Relaxed structures: Ta4SeS11

Biaxial strain was applied to Ta4SeS11 in the (010) plane. Positive strain is tensile. Indices refer to the conventional cell of the ordered crystal (Pm). The atoms and the rest of the lattice relaxed, so that the only stress is the imposed one.

Ta4SeS11 (Pm), -2% biaxial strain in the (010) plane, relaxed in r2SCAN+D3(BJ) (VASP):
{"group": "Pm", "cell": {"a": 9.279, "b": 3.414, "c": 9.625, "beta": 106.97}, "sites": [["S", "1a", 0.0766, 0, 0.1526], ["S", "1a", 0.2086, 0, 0.8732], ["S", "1a", 0.2592, 0, 0.3892], ["S", "1a", 0.4104, 0, 0.6238], ["S", "1a", 0.5739, 0, 0.9069], ["S", "1a", 0.8823, 0, 0.3995], ["S", "1b", 0.118, 0.5, 0.6022], ["S", "1b", 0.4283, 0.5, 0.0855], ["S", "1b", 0.5798, 0.5, 0.367], ["S", "1b", 0.7955, 0.5, 0.1281], ["S", "1b", 0.9314, 0.5, 0.8538], ["Se", "1b", 0.7304, 0.5, 0.6178], ["Ta", "1a", 0.6265, 0, 0.1924], ["Ta", "1a", 0.9545, 0, 0.6787], ["Ta", "1b", 0.0503, 0.5, 0.3255], ["Ta", "1b", 0.3743, 0.5, 0.8036]]}

Ta4SeS11 (Pm), -2% biaxial strain in the (010) plane, relaxed in rev-vdW-DF2 (VASP):
{"group": "Pm", "cell": {"a": 9.272, "b": 3.409, "c": 9.638, "beta": 106.6}, "sites": [["S", "1a", 0.0761, 0, 0.1497], ["S", "1a", 0.2084, 0, 0.8739], ["S", "1a", 0.2597, 0, 0.3854], ["S", "1a", 0.4133, 0, 0.6237], ["S", "1a", 0.5758, 0, 0.908], ["S", "1a", 0.8809, 0, 0.3999], ["S", "1b", 0.1195, 0.5, 0.6017], ["S", "1b", 0.4265, 0.5, 0.0851], ["S", "1b", 0.5771, 0.5, 0.3676], ["S", "1b", 0.7959, 0.5, 0.1274], ["S", "1b", 0.9321, 0.5, 0.8565], ["Se", "1b", 0.7291, 0.5, 0.6207], ["Ta", "1a", 0.6257, 0, 0.1932], ["Ta", "1a", 0.955, 0, 0.6791], ["Ta", "1b", 0.0497, 0.5, 0.3249], ["Ta", "1b", 0.3753, 0.5, 0.8031]]}

Ta4SeS11 (Pm), -1% biaxial strain in the (010) plane, relaxed in r2SCAN+D3(BJ) (VASP):
{"group": "Pm", "cell": {"a": 9.374, "b": 3.403, "c": 9.724, "beta": 106.97}, "sites": [["S", "1a", 0.0778, 0, 0.1561], ["S", "1a", 0.2078, 0, 0.8724], ["S", "1a", 0.257, 0, 0.3903], ["S", "1a", 0.4089, 0, 0.6256], ["S", "1a", 0.5719, 0, 0.9071], ["S", "1a", 0.8826, 0, 0.3997], ["S", "1b", 0.1179, 0.5, 0.6023], ["S", "1b", 0.4304, 0.5, 0.0853], ["S", "1b", 0.5818, 0.5, 0.3654], ["S", "1b", 0.7964, 0.5, 0.129], ["S", "1b", 0.9301, 0.5, 0.8505], ["Se", "1b", 0.7321, 0.5, 0.6158], ["Ta", "1a", 0.6275, 0, 0.1917], ["Ta", "1a", 0.9551, 0, 0.6773], ["Ta", "1b", 0.0494, 0.5, 0.3271], ["Ta", "1b", 0.3734, 0.5, 0.8044]]}

Ta4SeS11 (Pm), -1% biaxial strain in the (010) plane, relaxed in rev-vdW-DF2 (VASP):
{"group": "Pm", "cell": {"a": 9.367, "b": 3.398, "c": 9.737, "beta": 106.6}, "sites": [["S", "1a", 0.0774, 0, 0.1531], ["S", "1a", 0.2075, 0, 0.873], ["S", "1a", 0.2575, 0, 0.3868], ["S", "1a", 0.4118, 0, 0.6255], ["S", "1a", 0.5737, 0, 0.9081], ["S", "1a", 0.8812, 0, 0.4], ["S", "1b", 0.1193, 0.5, 0.6018], ["S", "1b", 0.4287, 0.5, 0.0849], ["S", "1b", 0.579, 0.5, 0.366], ["S", "1b", 0.7968, 0.5, 0.1283], ["S", "1b", 0.9306, 0.5, 0.8532], ["Se", "1b", 0.7309, 0.5, 0.6187], ["Ta", "1a", 0.6269, 0, 0.1925], ["Ta", "1a", 0.9557, 0, 0.6777], ["Ta", "1b", 0.0488, 0.5, 0.3265], ["Ta", "1b", 0.3742, 0.5, 0.8038]]}

Ta4SeS11 (Pm), +1% biaxial strain in the (010) plane, relaxed in r2SCAN+D3(BJ) (VASP):
{"group": "Pm", "cell": {"a": 9.563, "b": 3.386, "c": 9.92, "beta": 106.97}, "sites": [["S", "1a", 0.0802, 0, 0.1635], ["S", "1a", 0.2068, 0, 0.8702], ["S", "1a", 0.2505, 0, 0.3898], ["S", "1a", 0.4058, 0, 0.6298], ["S", "1a", 0.5683, 0, 0.9083], ["S", "1a", 0.8829, 0, 0.4003], ["S", "1b", 0.1175, 0.5, 0.6019], ["S", "1b", 0.4345, 0.5, 0.085], ["S", "1b", 0.586, 0.5, 0.3623], ["S", "1b", 0.7975, 0.5, 0.131], ["S", "1b", 0.928, 0.5, 0.8437], ["Se", "1b", 0.7369, 0.5, 0.6132], ["Ta", "1a", 0.629, 0, 0.1904], ["Ta", "1a", 0.9573, 0, 0.6744], ["Ta", "1b", 0.0462, 0.5, 0.3303], ["Ta", "1b", 0.3724, 0.5, 0.8058]]}

Ta4SeS11 (Pm), +1% biaxial strain in the (010) plane, relaxed in rev-vdW-DF2 (VASP):
{"group": "Pm", "cell": {"a": 9.556, "b": 3.377, "c": 9.933, "beta": 106.6}, "sites": [["S", "1a", 0.0802, 0, 0.1603], ["S", "1a", 0.2063, 0, 0.8707], ["S", "1a", 0.2511, 0, 0.386], ["S", "1a", 0.4089, 0, 0.6298], ["S", "1a", 0.5702, 0, 0.9094], ["S", "1a", 0.8813, 0, 0.4007], ["S", "1b", 0.1192, 0.5, 0.6014], ["S", "1b", 0.4328, 0.5, 0.0846], ["S", "1b", 0.5831, 0.5, 0.363], ["S", "1b", 0.798, 0.5, 0.1304], ["S", "1b", 0.9282, 0.5, 0.8465], ["Se", "1b", 0.7355, 0.5, 0.6161], ["Ta", "1a", 0.6286, 0, 0.1914], ["Ta", "1a", 0.9579, 0, 0.6748], ["Ta", "1b", 0.0454, 0.5, 0.3296], ["Ta", "1b", 0.3731, 0.5, 0.8053]]}

Ta4SeS11 (Pm), +2% biaxial strain in the (010) plane, relaxed in r2SCAN+D3(BJ) (VASP):
{"group": "Pm", "cell": {"a": 9.658, "b": 3.377, "c": 10.018, "beta": 106.97}, "sites": [["S", "1a", 0.0821, 0, 0.1669], ["S", "1a", 0.2072, 0, 0.8683], ["S", "1a", 0.2436, 0, 0.3825], ["S", "1a", 0.4056, 0, 0.6336], ["S", "1a", 0.5675, 0, 0.9114], ["S", "1a", 0.8822, 0, 0.4011], ["S", "1b", 0.1177, 0.5, 0.6005], ["S", "1b", 0.4364, 0.5, 0.0856], ["S", "1b", 0.5878, 0.5, 0.3616], ["S", "1b", 0.7973, 0.5, 0.1323], ["S", "1b", 0.928, 0.5, 0.8406], ["Se", "1b", 0.7406, 0.5, 0.6139], ["Ta", "1a", 0.629, 0, 0.1908], ["Ta", "1a", 0.9597, 0, 0.6729], ["Ta", "1b", 0.0415, 0.5, 0.3312], ["Ta", "1b", 0.3737, 0.5, 0.8068]]}

Ta4SeS11 (Pm), +2% biaxial strain in the (010) plane, relaxed in rev-vdW-DF2 (VASP):
{"group": "Pm", "cell": {"a": 9.65, "b": 3.366, "c": 10.032, "beta": 106.6}, "sites": [["S", "1a", 0.0821, 0, 0.1638], ["S", "1a", 0.2063, 0, 0.869], ["S", "1a", 0.2456, 0, 0.3813], ["S", "1a", 0.4081, 0, 0.6328], ["S", "1a", 0.5692, 0, 0.9119], ["S", "1a", 0.8809, 0, 0.4014], ["S", "1b", 0.1194, 0.5, 0.6004], ["S", "1b", 0.4345, 0.5, 0.0849], ["S", "1b", 0.585, 0.5, 0.362], ["S", "1b", 0.7981, 0.5, 0.1316], ["S", "1b", 0.9279, 0.5, 0.8432], ["Se", "1b", 0.7387, 0.5, 0.6159], ["Ta", "1a", 0.6289, 0, 0.1915], ["Ta", "1a", 0.9598, 0, 0.6734], ["Ta", "1b", 0.0418, 0.5, 0.3307], ["Ta", "1b", 0.3738, 0.5, 0.8062]]}

Ta4SeS11 (Pm), +2% biaxial strain in the (010) plane, other dimensions held, relaxed in r2SCAN+D3(BJ) (VASP):
{"group": "Pm", "cell": {"a": 9.658, "b": 3.394, "c": 10.018, "beta": 106.97}, "sites": [["S", "1a", 0.0814, 0, 0.1672], ["S", "1a", 0.2073, 0, 0.8682], ["S", "1a", 0.2436, 0, 0.3836], ["S", "1a", 0.4052, 0, 0.6337], ["S", "1a", 0.5672, 0, 0.9112], ["S", "1a", 0.8825, 0, 0.401], ["S", "1b", 0.1175, 0.5, 0.6006], ["S", "1b", 0.4367, 0.5, 0.0854], ["S", "1b", 0.5882, 0.5, 0.3612], ["S", "1b", 0.7972, 0.5, 0.1324], ["S", "1b", 0.9284, 0.5, 0.8402], ["Se", "1b", 0.7409, 0.5, 0.6135], ["Ta", "1a", 0.629, 0, 0.1906], ["Ta", "1a", 0.9596, 0, 0.6729], ["Ta", "1b", 0.0418, 0.5, 0.3313], ["Ta", "1b", 0.3736, 0.5, 0.8068]]}

Ta4SeS11 (Pm), +2% biaxial strain in the (010) plane, other dimensions held, relaxed in rev-vdW-DF2 (VASP):
{"group": "Pm", "cell": {"a": 9.65, "b": 3.387, "c": 10.032, "beta": 106.6}, "sites": [["S", "1a", 0.0811, 0, 0.1642], ["S", "1a", 0.2065, 0, 0.8689], ["S", "1a", 0.2456, 0, 0.3827], ["S", "1a", 0.4076, 0, 0.6329], ["S", "1a", 0.5682, 0, 0.9112], ["S", "1a", 0.8813, 0, 0.4013], ["S", "1b", 0.119, 0.5, 0.6006], ["S", "1b", 0.4353, 0.5, 0.0849], ["S", "1b", 0.5855, 0.5, 0.3616], ["S", "1b", 0.7979, 0.5, 0.1318], ["S", "1b", 0.9284, 0.5, 0.8428], ["Se", "1b", 0.7391, 0.5, 0.6154], ["Ta", "1a", 0.6291, 0, 0.1913], ["Ta", "1a", 0.9598, 0, 0.6733], ["Ta", "1b", 0.0421, 0.5, 0.3308], ["Ta", "1b", 0.3734, 0.5, 0.8061]]}
